Relaxed structures: Cu2ZnSnS3Se

A uniaxial stress strained Cu2ZnSnS3Se along [010]. Positive strain is tensile. Indices refer to the conventional cell of the ordered crystal (P1). On the tetragonal axes of the simpler crystal in which S and Se aren't told apart, [010] is of the type <100>. The atoms and the rest of the lattice relaxed, so that the only stress is the imposed one.

Cu2ZnSnS3Se (P1), -1% uniaxial strain along [010], relaxed in r2SCAN:
8
Lattice="-5.4302 0.0013 0.0013 -0.0133 5.5014 0.0035 2.729 -2.7514 -5.5046" pbc="T T T"
Zn 0.096 0.109 -5.487
Se -1.242 -1.43 -4.136
S 1.36 1.517 -4.112
Sn -2.687 0.087 -2.691
Cu 0.121 2.738 -2.617
S -1.243 1.474 -1.277
S -4.102 4.152 -1.274
Cu -0.048 5.488 -0.018

Cu2ZnSnS3Se (P1), -1% uniaxial strain along [010], relaxed in PBEsol:
8
Lattice="-5.3895 0.0004 0.0005 -0.0123 5.4603 0.0038 2.7073 -2.7306 -5.4721" pbc="T T T"
Zn 0.095 0.11 -5.455
Se -1.225 -1.443 -4.12
S 1.338 1.529 -4.097
Sn -2.667 0.088 -2.676
Cu 0.12 2.717 -2.601
S -1.21 1.471 -1.259
S -4.093 4.11 -1.26
Cu -0.046 5.446 -0.018

Cu2ZnSnS3Se (P1), +1% uniaxial strain along [010], relaxed in r2SCAN:
8
Lattice="-5.5399 0.0007 0.0005 -0.0129 5.4594 0.0036 2.783 -2.7302 -5.4627" pbc="T T T"
Zn 0.096 0.108 -5.438
Se -1.273 -1.424 -4.105
S 1.391 1.509 -4.082
Sn -2.741 0.086 -2.673
Cu 0.123 2.718 -2.595
S -1.275 1.466 -1.268
S -4.177 4.118 -1.263
Cu -0.035 -0.014 -0.031

Cu2ZnSnS3Se (P1), +1% uniaxial strain along [010], relaxed in PBEsol:
8
Lattice="-5.4984 -0.0004 -0.0005 -0.0117 5.4177 0.0043 2.7605 -2.7094 -5.4298" pbc="T T T"
Zn 0.095 0.107 -5.407
Se -1.256 -1.437 -4.09
S 1.368 1.52 -4.066
Sn -2.721 0.087 -2.657
Cu 0.122 2.696 -2.579
S -1.241 1.464 -1.251
S -4.168 4.075 -1.248
Cu -0.034 -0.015 -0.028

Cu2ZnSnS3Se (P1), +2% uniaxial strain along [010], relaxed in r2SCAN:
8
Lattice="-5.5947 0.0004 0.0001 -0.0127 5.4389 0.0036 2.81 -2.7198 -5.4421" pbc="T T T"
Zn 0.096 0.107 -5.414
Se -1.289 -1.421 -4.09
S 1.407 1.505 -4.067
Sn -2.768 0.086 -2.664
Cu 0.124 2.708 -2.584
S -1.291 1.462 -1.263
S -4.214 4.101 -1.257
Cu -0.035 -0.014 -0.035

Cu2ZnSnS3Se (P1), +2% uniaxial strain along [010], relaxed in PBEsol:
8
Lattice="-5.5528 -0.0009 -0.001 -0.0113 5.397 0.0044 2.7871 -2.699 -5.409" pbc="T T T"
Zn 0.095 0.106 -5.383
Se -1.271 -1.435 -4.075
S 1.384 1.516 -4.051
Sn -2.748 0.086 -2.648
Cu 0.124 2.686 -2.568
S -1.256 1.46 -1.246
S -4.205 4.058 -1.242
Cu -0.034 -0.015 -0.032

Cu2ZnSnS3Se (P1), +2% uniaxial strain along [010], other dimensions held, relaxed in r2SCAN:
8
Lattice="-5.5947 0.0009 0.001 -0.0132 5.481 0.0035 2.8111 -2.7409 -5.4842" pbc="T T T"
Zn 0.097 0.108 -5.457
Se -1.289 -1.426 -4.12
S 1.408 1.513 -4.097
Sn -2.768 0.087 -2.683
Cu 0.124 2.728 -2.605
S -1.291 1.471 -1.274
S -4.214 4.135 -1.269
Cu -0.035 -0.014 -0.032

Cu2ZnSnS3Se (P1), +2% uniaxial strain along [010], other dimensions held, relaxed in PBEsol:
8
Lattice="-5.5528 0 0 -0.0122 5.4388 0.004 2.7886 -2.7199 -5.4508" pbc="T T T"
Zn 0.097 0.107 -5.426
Se -1.271 -1.44 -4.104
S 1.385 1.526 -4.081
Sn -2.749 0.087 -2.667
Cu 0.123 2.706 -2.589
S -1.255 1.468 -1.257
S -4.207 4.092 -1.253
Cu -0.034 -0.014 -0.03
